Ni12Ga3Sn (P4/mmm)

The starting structure is Materials Project mp-1224940.

Method
VASP relaxed the atoms and the lattice in PBE, with PBE PAW potentials (Ni_pv, Ga_d, Sn_d), a 520 eV cutoff, Gaussian smearing of 0.1 eV and 7×7×2 k-points along the computed cell's own vectors. The spins are collinear and spin–orbit coupling is left out, so no moment has an orbital part. An atom's moment is the part within a sphere round it, so the atoms' moments needn't add up to the cell's. In a test, a search of spin orders like the one below ended with antiparallel spins for three in four known antiferromagnets, and with parallel ones for seven in eight ferromagnets.

Computing times, on virtual CPUs of a shared Intel Xeon server
Method | k-points | Work | Runs | Total CPU time
PBE (VASP) | 7×7×2 | 1 cell of 16 atoms, relaxed | 4 | 1.9 h
A total includes any relaxation, mostly from another method's geometry, and further runs for band edges, spin states, other properties or references, whose cells and meshes can differ.

The PBE formation energy is against the pure elements, each relaxed by the same method, and has no fitted corrections. In a test on known compounds, such values lay typically 0.05 eV per atom from measured enthalpies, and over 0.18 in one case of ten. It doesn't show whether the crystal is stable against other compounds.

Structure
The crystal is tetragonal (P4/mmm). Its 16-atom cell in extended XYZ format, in Å:
16
Lattice="3.6267 0 0 0 3.6267 0 0 0 14.3543" pbc="T T T"
Ni 1.813 1.813 0
Ni 1.813 1.813 3.666
Ni 1.813 1.813 7.177
Ni 1.813 1.813 10.688
Ni 1.813 0 1.923
Ni 1.813 0 5.424
Ni 1.813 0 8.93
Ni 1.813 0 12.431
Ni 0 1.813 1.923
Ni 0 1.813 5.424
Ni 0 1.813 8.93
Ni 0 1.813 12.431
Ga 0 0 3.674
Ga 0 0 7.177
Ga 0 0 10.68
Sn 0 0 0

Spin moments in μB, in the same order of atoms:
PBE: 0.07 0.29 0.30 0.29 0.18 0.29 0.29 0.18 0.18 0.29 0.29 0.18 −0.02 −0.02 −0.02 −0.02

Results
Property | Method and value
Net spin moment of the 16-atom cell | PBE gives 2.57 μB
Formation energy | PBE gives −0.252 eV/atom
Volume | PBE gives 11.80 Å³ per atom

In PBE the state given has parallel spins, and no gap or one of under 0.1 eV. Its spins started with sizes of 1.5 μB on Ni. The crystal was first relaxed from a start with parallel spins, and two other patterns of signs were then tried at that geometry. The first state is the one given. The nearest other had no atom with a moment of 0.1 μB or more, with a net moment of 0.05 μB for this cell, and lay 6 meV per atom of Ni above it. So small a difference leaves the true order open. The relaxation kept the symmetry of the atoms and their starting spins. Any distortions of under 0.02 Å were then averaged out.